Relaxed structures: MgLaNi2Ga2

In MgLaNi2Ga2, a fraction x of the La atoms was replaced by Y. Every composition used one cell of 12 atoms with 2 of these sites, and the atoms and the lattice relaxed.

MgLaNi2Ga2 (C2/m), relaxed in r2SCAN (our DFT code):
{"group": "C2/m", "cell": {"a": 7.269, "b": 4.197, "c": 7.087, "beta": 90.03}, "sites": [["Ga", "4i", 0.1666, 0.5, 0.7064], ["La", "2a", 0, 0, 0], ["Mg", "2c", 0, 0, 0.5], ["Ni", "4i", 0.1669, 0.5, 0.3603]]}

MgLaNi2Ga2 (C2/m), relaxed in vdW-DF3-opt2 (Quantum ESPRESSO):
{"group": "C2/m", "cell": {"a": 7.265, "b": 4.193, "c": 6.987, "beta": 90.06}, "sites": [["Ga", "4i", 0.1666, 0.5, 0.7072], ["La", "2a", 0, 0, 0], ["Mg", "2c", 0, 0, 0.5], ["Ni", "4i", 0.1669, 0.5, 0.3499]]}

MgLaNi2Ga2 (C2/m), relaxed in r2SCAN+rVV10 (our DFT code):
{"group": "C2/m", "cell": {"a": 7.244, "b": 4.183, "c": 7.052, "beta": 90.02}, "sites": [["Ga", "4i", 0.1666, 0.5, 0.707], ["La", "2a", 0, 0, 0], ["Mg", "2c", 0, 0, 0.5], ["Ni", "4i", 0.1669, 0.5, 0.3598]]}

MgLaNi2Ga2 (C2/m), relaxed in HSE06 (our DFT code):
{"group": "C2/m", "cell": {"a": 7.288, "b": 4.208, "c": 7.102, "beta": 90.03}, "sites": [["Ga", "4i", 0.1668, 0.5, 0.707], ["La", "2a", 0, 0, 0], ["Mg", "2c", 0, 0, 0.5], ["Ni", "4i", 0.1669, 0.5, 0.3631]]}

Mg2LaYNi4Ga4 (C2/m), relaxed in PBEsol (our DFT code):
{"group": "C2/m", "cell": {"a": 15.301, "b": 4.162, "c": 7.224, "beta": 117.92}, "sites": [["Ga", "4i", 0.1411, 0.5, 0.9761], ["Ga", "4i", 0.1492, 0, 0.4821], ["La", "2d", 0, 0.5, 0.5], ["Mg", "4i", 0.2485, 0, 0.2496], ["Ni", "4i", 0.1615, 0.5, 0.3268], ["Ni", "4i", 0.1734, 0, 0.8435], ["Y", "2a", 0, 0, 0]]}

Mg2LaYNi4Ga4 (C2/m), relaxed in vdW-DF3-opt2 (Quantum ESPRESSO):
{"group": "C2/m", "cell": {"a": 15.383, "b": 4.169, "c": 7.235, "beta": 117.88}, "sites": [["Ga", "4i", 0.141, 0.5, 0.9767], ["Ga", "4i", 0.1481, 0, 0.4802], ["La", "2d", 0, 0.5, 0.5], ["Mg", "4i", 0.2487, 0, 0.2489], ["Ni", "4i", 0.1638, 0.5, 0.3291], ["Ni", "4i", 0.1728, 0, 0.8425], ["Y", "2a", 0, 0, 0]]}

Mg2LaYNi4Ga4 (C2/m), relaxed in r2SCAN+rVV10 (our DFT code):
{"group": "C2/m", "cell": {"a": 15.466, "b": 4.162, "c": 7.207, "beta": 117.58}, "sites": [["Ga", "4i", 0.1414, 0.5, 0.9778], ["Ga", "4i", 0.1468, 0, 0.4778], ["La", "2d", 0, 0.5, 0.5], ["Mg", "4i", 0.2493, 0, 0.2487], ["Ni", "4i", 0.1732, 0.5, 0.3383], ["Ni", "4i", 0.1777, 0, 0.847], ["Y", "2a", 0, 0, 0]]}

Mg2LaYNi4Ga4 (C2/m), relaxed in HSE06 (our DFT code):
{"group": "C2/m", "cell": {"a": 15.57, "b": 4.187, "c": 7.249, "beta": 117.46}, "sites": [["Ga", "4i", 0.1417, 0.5, 0.9777], ["Ga", "4i", 0.1476, 0, 0.4787], ["La", "2d", 0, 0.5, 0.5], ["Mg", "4i", 0.2493, 0, 0.2483], ["Ni", "4i", 0.1734, 0.5, 0.3377], ["Ni", "4i", 0.1787, 0, 0.8482], ["Y", "2a", 0, 0, 0]]}

MgYNi2Ga2 (C2/m), relaxed in r2SCAN (our DFT code):
{"group": "C2/m", "cell": {"a": 7.206, "b": 4.157, "c": 6.652, "beta": 90.01}, "sites": [["Ga", "4i", 0.1666, 0.5, 0.7096], ["Mg", "2c", 0, 0, 0.5], ["Ni", "4i", 0.1669, 0.5, 0.3171], ["Y", "2a", 0, 0, 0]]}

MgYNi2Ga2 (C2/m), relaxed in PBEsol (our DFT code):
{"group": "C2/m", "cell": {"a": 7.202, "b": 4.158, "c": 6.513, "beta": 90.01}, "sites": [["Ga", "4i", 0.1666, 0.5, 0.2887], ["Mg", "2c", 0, 0, 0.5], ["Ni", "4i", 0.1668, 0.5, 0.6945], ["Y", "2a", 0, 0, 0]]}

MgYNi2Ga2 (C2/m), relaxed in r2SCAN+rVV10 (our DFT code):
{"group": "C2/m", "cell": {"a": 7.188, "b": 4.146, "c": 6.618, "beta": 90.02}, "sites": [["Ga", "4i", 0.1666, 0.5, 0.7103], ["Mg", "2c", 0, 0, 0.5], ["Ni", "4i", 0.1669, 0.5, 0.3174], ["Y", "2a", 0, 0, 0]]}

MgYNi2Ga2 (C2/m), relaxed in HSE06 (our DFT code):
{"group": "C2/m", "cell": {"a": 7.234, "b": 4.17, "c": 6.669, "beta": 90.02}, "sites": [["Ga", "4i", 0.1667, 0.5, 0.708], ["Mg", "2c", 0, 0, 0.5], ["Ni", "4i", 0.1668, 0.5, 0.3154], ["Y", "2a", 0, 0, 0]]}
